Relaxed structures: SrAg2SiSSe3

In SrAg2SiSSe3, every Ag atom was replaced by Li, Na, Cu or Au. Each began in the structure of SrAg2SiSSe3, and the atoms and the lattice relaxed within its symmetry.

SrAg2SiSSe3 (P1), relaxed in r2SCAN+SOC (our DFT code):
8
Lattice="6.2818 0.0157 -0.0148 -2.4848 5.841 0.0084 -2.3185 -2.6394 5.3134" pbc="T T T"
Ag -0.011 0.024 0.038
Se 2.69 -0.149 0.837
Si 1.075 3.585 0.983
S 3.198 3.662 1.058
Ag -1.862 1.378 2.005
Se 0.3 2.524 2.852
Sr 1.087 -0.642 3.64
Se -1.989 -0.178 4.453

SrAg2SiSSe3 (P1), relaxed in OFR2 (VASP):
8
Lattice="6.2167 0.0357 -0.0313 -2.4404 5.7875 0.0204 -2.317 -2.6212 5.2399" pbc="T T T"
Ag -0.023 0.032 0.047
Se 2.644 -0.118 0.802
Si 1.077 3.563 0.97
S 3.203 3.641 1.05
Ag -1.84 1.357 1.986
Se 0.302 2.495 2.836
Sr 1.059 -0.637 3.574
Se -1.991 -0.18 4.367

SrAg2SiSSe3 (P1), relaxed in HSE06 (our DFT code):
8
Lattice="6.3037 0.0076 0.0231 -2.5011 5.8472 -0.0071 -2.291 -2.6382 5.3355" pbc="T T T"
Se 2.715 -0.156 0.876
Si 1.071 3.584 0.99
S 3.191 3.652 1.056
Ag -1.921 1.417 2.077
Se 0.294 2.534 2.857
Sr 1.133 -0.627 3.694
Se -1.96 -0.179 4.484
Ag -4.729 3.185 5.292

SrAg2SiSSe3 (P1), relaxed in AM05 (SIESTA):
8
Lattice="6.2673 0.0344 -0.0087 -2.4616 5.8136 0.0058 -2.3159 -2.6375 5.269" pbc="T T T"
Ag -0.037 0.035 0.073
Se 2.665 -0.12 0.826
Si 1.093 3.571 0.975
S 3.236 3.654 1.051
Ag -1.856 1.389 1.971
Se 0.313 2.497 2.861
Sr 1.086 -0.649 3.606
Se -1.977 -0.195 4.379

SrLi2SiSSe3 (Cm), relaxed in PBEsol (our DFT code):
{"group": "Cm", "cell": {"a": 7.835, "b": 9.601, "c": 6.087, "beta": 129.32}, "sites": [["Li", "4b", 0.2901, 0.2423, 0.9986], ["S", "2a", 0.2763, 0, 0.1118], ["Se", "2a", 0.162, 0.5, 0.8833], ["Se", "4b", 0.1414, 0.1951, 0.4919], ["Si", "2a", 0.3021, 0, 0.482], ["Sr", "2a", 0.3071, 0.5, 0.5019]]}

SrLi2SiSSe3 (Cm), relaxed in HSE06 (our DFT code):
{"group": "Cm", "cell": {"a": 8.038, "b": 9.61, "c": 6.157, "beta": 129.77}, "sites": [["Li", "4b", 0.294, 0.2419, 0.9989], ["S", "2a", 0.2728, 0, 0.1147], ["Se", "2a", 0.155, 0.5, 0.8788], ["Se", "4b", 0.1429, 0.1934, 0.4913], ["Si", "2a", 0.3012, 0, 0.4821], ["Sr", "2a", 0.3076, 0.5, 0.504]]}

SrNa2SiSSe3 (Cm), relaxed in PBEsol (our DFT code):
{"group": "Cm", "cell": {"a": 7.418, "b": 10.644, "c": 6.065, "beta": 127.62}, "sites": [["Na", "4b", 0.3066, 0.2442, 0.0032], ["S", "2a", 0.1608, 0, 0.8718], ["Se", "2a", 0.2812, 0.5, 0.1249], ["Se", "4b", 0.3152, 0.1827, 0.5049], ["Si", "2a", 0.1517, 0, 0.5135], ["Sr", "2a", 0.1521, 0.5, 0.5135]]}

SrNa2SiSSe3 (Cm), relaxed in HSE06 (our DFT code):
{"group": "Cm", "cell": {"a": 7.545, "b": 10.815, "c": 6.122, "beta": 127.44}, "sites": [["Na", "4b", 0.202, 0.2437, 0.9989], ["S", "2a", 0.3221, 0, 0.135], ["Se", "2a", 0.1913, 0.5, 0.8687], ["Se", "4b", 0.1682, 0.1789, 0.4933], ["Si", "2a", 0.3291, 0, 0.4867], ["Sr", "2a", 0.3276, 0.5, 0.4852]]}

SrCu2SiSSe3 (P1), relaxed in PBEsol (our DFT code):
8
Lattice="6.0109 -0.2485 0.1387 -2.625 5.4733 -0.1615 -1.9727 -2.4337 5.3992" pbc="T T T"
Cu 0.375 0.113 0.553
Si 0.822 3.144 1.011
S 2.978 3.318 0.968
Se 2.693 -0.162 1.16
Cu 4.351 1.514 1.338
Se 0.038 2.042 2.856
Sr 0.983 -0.903 3.733
Se -1.964 -0.435 4.581

SrCu2SiSSe3 (P1), relaxed in HSE06 (our DFT code):
8
Lattice="6.1035 -0.2336 0.1317 -2.6469 5.6001 -0.1329 -2.0201 -2.473 5.5117" pbc="T T T"
Cu 0.348 0.015 0.411
Si 0.861 3.244 1.041
S 2.999 3.389 1.035
Se 2.725 -0.215 1.087
Cu 4.289 1.51 1.576
Se 0.042 2.198 2.885
Sr 1.092 -0.766 3.816
Se -1.915 -0.411 4.746

SrAu2SiSSe3 (P1), relaxed in PBEsol (our DFT code):
8
Lattice="6.336 -0.2739 0.4847 -2.7938 5.6718 -0.3986 -1.7966 -2.5795 5.6123" pbc="T T T"
Si 0.931 3.338 0.982
S 3.072 3.39 1.111
Se 2.753 -0.242 1.286
Au 4.547 0.964 2.418
Se 0.198 2.288 2.897
Sr 1.63 -0.709 4.196
Se -1.487 -0.34 4.645
Au 4.491 -2.837 6.065

SrAu2SiSSe3 (P1), relaxed in r2SCAN+SOC (our DFT code):
8
Lattice="6.4246 -0.361 0.651 -2.9049 5.8047 -0.5373 -1.6542 -2.6613 5.7692" pbc="T T T"
Si 0.906 3.379 0.985
S 3.038 3.456 1.125
Se 2.835 -0.333 1.451
Au 4.616 0.889 2.586
Se 0.18 2.308 2.884
Sr 1.827 -0.809 4.431
Se -1.334 -0.4 4.804
Au 4.737 -2.991 6.37

SrAu2SiSSe3 (P1), relaxed in OFR2 (VASP):
8
Lattice="6.3479 -0.2905 0.5566 -2.8119 5.7057 -0.4608 -1.7347 -2.6169 5.6578" pbc="T T T"
Si 0.929 3.346 0.98
S 3.064 3.41 1.126
Se 2.771 -0.268 1.344
Au 4.556 0.943 2.49
Se 0.199 2.29 2.889
Sr 1.709 -0.73 4.27
Se -1.416 -0.374 4.687
Au 1.763 2.812 5.706

SrAu2SiSSe3 (P1), relaxed in HSE06 (our DFT code):
8
Lattice="6.4461 -0.4539 0.7912 -2.9908 5.9542 -0.6413 -1.504 -2.7297 5.8129" pbc="T T T"
Si 0.872 3.453 0.969
S 2.999 3.55 1.093
Se 2.845 -0.427 1.611
Au 4.626 0.827 2.714
Se 0.188 2.332 2.84
Sr 1.964 -1.023 4.646
Se -1.182 -0.396 4.826
Au 4.935 -3.099 6.497

SrAu2SiSSe3 (P1), relaxed in AM05 (SIESTA):
8
Lattice="6.4123 -0.274 0.508 -2.8232 5.7358 -0.4319 -1.7983 -2.6347 5.6145" pbc="T T T"
Si 0.955 3.381 0.964
S 3.102 3.453 1.135
Se 2.753 -0.266 1.302
Au 4.584 1.004 2.407
Se 0.226 2.294 2.876
Sr 1.702 -0.785 4.263
Se -1.443 -0.359 4.608
Au 1.718 2.843 5.638

SrAu2SiSSe3 (P1), held on the lattice of SrAg2SiSSe3, relaxed in r2SCAN (our DFT code):
8
Lattice="6.2822 0.0158 -0.0112 -2.4849 5.8409 0.0056 -2.3156 -2.6407 5.3144" pbc="T T T"
Au -0.027 0.005 0.143
Se 2.754 -0.078 0.865
Si 1.053 3.606 0.957
S 3.188 3.685 0.972
Au -1.725 1.263 1.994
Se 0.212 2.595 2.844
Sr 1.053 -0.579 3.592
Se -2.01 -0.298 4.502

SrAu2SiSSe3 (P1), held on the lattice of SrAg2SiSSe3, relaxed in PBEsol (our DFT code):
8
Lattice="6.2074 0.0247 -0.0569 -2.4468 5.7683 0.0437 -2.3307 -2.5947 5.2251" pbc="T T T"
Au -0.007 -0.017 0.185
Se 2.712 -0.038 0.763
Si 1.035 3.568 0.935
S 3.178 3.599 0.97
Au -1.711 1.26 1.999
Se 0.21 2.598 2.853
Sr 0.988 -0.541 3.48
Se -2.062 -0.29 4.397

SrAu2SiSSe3 (P1), held on the lattice of SrAg2SiSSe3, relaxed in HSE06 (our DFT code):
8
Lattice="6.3047 0.0068 0.027 -2.5022 5.847 -0.0103 -2.2877 -2.6393 5.3379" pbc="T T T"
Au -0.036 0.013 0.105
Se 2.759 -0.099 0.92
Si 1.056 3.601 0.973
S 3.187 3.701 0.981
Au -1.752 1.273 1.985
Se 0.2 2.579 2.84
Sr 1.13 -0.578 3.677
Se -1.949 -0.295 4.527
